V4CuAs (P4/mcc)

The starting structure is that of Zr4CuP (P4/mcc), with Zr replaced by V, and P replaced by As.

Method
VASP relaxed the atoms and the lattice in PBE, with PBE PAW potentials (V_pv, Cu, As), a 520 eV cutoff, Gaussian smearing of 0.1 eV and 5×5×5 k-points along the computed cell's own vectors. The spins are collinear and spin–orbit coupling is left out, so no moment has an orbital part. An atom's moment is the part within a sphere round it, so the atoms' moments needn't add up to the cell's. In a test, a search of spin orders like the one below ended with antiparallel spins for three in four known antiferromagnets, and with parallel ones for seven in eight ferromagnets.

Computing times, on virtual CPUs of a shared server
Method | k-points | Work | Runs | Total CPU time
PBE (VASP) | 5×5×5 | 1 cell of 12 atoms, relaxed | 7 | 4.9 h
A total includes any relaxation, mostly from another method's geometry, and further runs for band edges, spin states, other properties or references, whose cells and meshes can differ.

The PBE formation energy is against the pure elements, each relaxed by the same method, and has no fitted corrections. In a test on known compounds, such values lay typically 0.05 eV per atom from measured enthalpies, and over 0.18 in one case of ten. It doesn't show whether the crystal is stable against other compounds.

Structure
The crystal is tetragonal (P4/mcc). Its 12-atom cell in JSON:
{"lattice_angstrom": [[5.7362, 0.0, 0.0], [0.0, 5.7362, 0.0], [0.0, 0.0, 5.0325]], "species": ["V", "V", "V", "V", "V", "V", "V", "V", "Cu", "Cu", "As", "As"], "fractional": [[0.1421, 0.648, 0.5], [0.648, 0.8579, 0.5], [0.352, 0.1421, 0.5], [0.8579, 0.648, 0.0], [0.8579, 0.352, 0.5], [0.352, 0.8579, 0.0], [0.648, 0.1421, 0.0], [0.1421, 0.352, 0.0], [0.0, 0.0, 0.25], [0.0, 0.0, 0.75], [0.5, 0.5, 0.75], [0.5, 0.5, 0.25]]}

Spin moments in μB, in the same order of atoms:
PBE: 0.15 0.15 0.15 0.15 0.15 0.15 0.15 0.15 0.02 0.02 0.00 0.00

Results
Property | Method and value
Net spin moment of the 12-atom cell | PBE gives 1.35 μB
Formation energy | PBE gives 0.004 eV/atom
Volume | PBE gives 13.80 Å³ per atom

In PBE the state given has parallel spins, and no gap or one of under 0.1 eV. Its spins started with sizes of 2.5 μB on V. The crystal was first relaxed from a start with parallel spins, and two other patterns of signs were then tried at that geometry. The first state is the one given. The nearest other had no atom with a moment of 0.1 μB or more, with a net moment of 0.00 μB for this cell, and lay within 1 meV per atom of V of it, above or below. So small a difference leaves the true order open. The relaxation kept the symmetry of the atoms and their starting spins. Any distortions of under 0.02 Å were then averaged out.